Crystal record: Ta2WMoGe2 (Fmm2)

This crystal was built from Ta2WMoSi2 (Fmm2; itself made from Ta2Si by substitution) by replacing Si by Ge.

How was it computed?
The geometry is from r2SCAN (our DFT code, 500 eV cutoff) under symmetry constraints. Values from the hybrid HSE06 (our DFT code), PBEsol (our DFT code) and the hybrid HSE12s+SOC (our DFT code) follow a separate relaxation.

Computing times, on virtual CPUs of a shared Intel Xeon server
Method | k-points | One run
r2SCAN (our DFT code) | 9×9×9 | 2.9 min on 2 CPUs
PBEsol (our DFT code) | 9×9×9 | 2.5 min on 1 CPU
r2SCAN+SOC (our DFT code) | 9×9×9 | 3.3 min on 4 CPUs
HSE06 (our DFT code) | 7×7×7 | 3.4 min on 4 CPUs
HSE12s+SOC (our DFT code) | 7×7×7 | 9.1 min on 16 CPUs
PBEsol+DMFT (w2dynamics) | 8×8×8 | not given
One run is the wall time to compute the 6-atom cell from scratch, at fixed geometry with those k-points, plus any analysis of its bands, orbitals and charges, which differs between methods. DMFT's k-points and times are for primitive cells, which can have fewer atoms, and one run covers its bands and all the iterations of its loop.

HSE06 tends to make a metal's bands too wide and its moments too large, so a GGA is often nearer to measurement. HSE12s+SOC tends to make a metal's bands too wide and its moments too large, so a GGA is often nearer to measurement. HSE12s is a refit of the screened hybrid HSE06, with more exact exchange of half the range. The density of states is a broadened average over interpolated bands, and can be 20% or more from the value at the Fermi level itself.

What does the calculation predict?
Formation energy (eV/atom): r2SCAN gives −0.048, HSE06 gives −0.079, PBEsol gives −0.090
Volume per atom (Å³): r2SCAN gives 15.99, HSE06 gives 15.91, PBEsol gives 15.78, HSE12s+SOC gives 15.87
Bulk modulus (GPa): PBEsol gives 231
Density of states at E_F (states/eV per atom): r2SCAN gives 0.68, HSE06 gives 0.53, PBEsol gives 0.76, HSE12s+SOC gives 0.52
Shear modulus (GPa): PBEsol gives 79
Debye temperature from elasticity (K): PBEsol gives 319

It has no band gap in r2SCAN, and the states at the Fermi level are mainly Ta d, Mo d and W d. It has none in HSE06 or HSE12s+SOC either. Local-orbital optB88-vdW in the program CP2K disagrees on the formation energy, giving 0.091 eV/atom. Dynamical mean-field theory (PBEsol+DMFT in w2dynamics; U = 3.2 eV and J = 0.53 eV on Mo d) describes the paramagnet at 600 K. Such results depend on U and J. The paramagnet is a Fermi liquid. It has a mass enhancement of 1.0 and no large unscreened d moment.

What is known of its stability?
At 0 K, r2SCAN finds no imaginary vibration at the zone centre.

Where are the atoms?
data_Ta2WMoGe2
_symmetry_space_group_name_H-M 'Fmm2'
_symmetry_Int_Tables_number 42
_cell_length_a 5.177
_cell_length_b 8.537
_cell_length_c 8.686
_cell_angle_alpha 90
_cell_angle_beta 90
_cell_angle_gamma 90
loop_
_atom_site_label
_atom_site_fract_x
_atom_site_fract_y
_atom_site_fract_z
Ge1 0.25 0.25 0.2515
Mo1 0 0 0.8428
Ta1 0 0.3398 0.0017
W1 0 0 0.1508